Relaxed structures: In3AsSb2

In In3AsSb2, every In atom was replaced by Al or Ga. Each began in the structure of In3AsSb2, and the atoms and the lattice relaxed within its symmetry.

In3AsSb2 (Imm2), relaxed in r2SCAN (our DFT code):
{"group": "Imm2", "cell": {"a": 4.534, "b": 13.6, "c": 6.398}, "sites": [["As", "2b", 0, 0.5, 0.7477], ["In", "2a", 0, 0, 0.02], ["In", "4d", 0, 0.3418, 0.9898], ["Sb", "4d", 0, 0.1657, 0.7514]]}

In3AsSb2 (Imm2), relaxed in LDA (CP2K):
{"group": "Imm2", "cell": {"a": 4.478, "b": 13.423, "c": 6.31}, "sites": [["As", "2b", 0, 0.5, 0.2527], ["In", "2a", 0, 0, 0.9807], ["In", "4d", 0, 0.3415, 0.0097], ["Sb", "4d", 0, 0.1658, 0.2486]]}

Ga3AsSb2 (Imm2), relaxed in r2SCAN (our DFT code):
{"group": "Imm2", "cell": {"a": 4.234, "b": 12.68, "c": 5.967}, "sites": [["As", "2b", 0, 0.5, 0.251], ["Ga", "2a", 0, 0, 0.9784], ["Ga", "4d", 0, 0.3423, 0.0109], ["Sb", "4d", 0, 0.1656, 0.2494]]}

Ga3AsSb2 (Imm2), relaxed in LDA (CP2K):
{"group": "Imm2", "cell": {"a": 4.191, "b": 12.545, "c": 5.899}, "sites": [["As", "2b", 0, 0.5, 0.7486], ["Ga", "2a", 0, 0, 0.0209], ["Ga", "4d", 0, 0.3419, 0.9896], ["Sb", "4d", 0, 0.1656, 0.7507]]}

Ga3AsSb2 (Imm2), held on the lattice of In3AsSb2, relaxed in r2SCAN (our DFT code):
{"group": "Imm2", "cell": {"a": 4.534, "b": 13.6, "c": 6.398}, "sites": [["As", "2b", 0, 0.5, 0.2475], ["Ga", "2a", 0, 0, 0.9811], ["Ga", "4d", 0, 0.3424, 0.0099], ["Sb", "4d", 0, 0.1658, 0.2509]]}

Ga3AsSb2 (Imm2), held on the lattice of In3AsSb2, relaxed in LDA (CP2K):
{"group": "Imm2", "cell": {"a": 4.479, "b": 13.424, "c": 6.31}, "sites": [["As", "2b", 0, 0.5, 0.248], ["Ga", "2a", 0, 0, 0.9812], ["Ga", "4d", 0, 0.3419, 0.0096], ["Sb", "4d", 0, 0.1658, 0.2508]]}
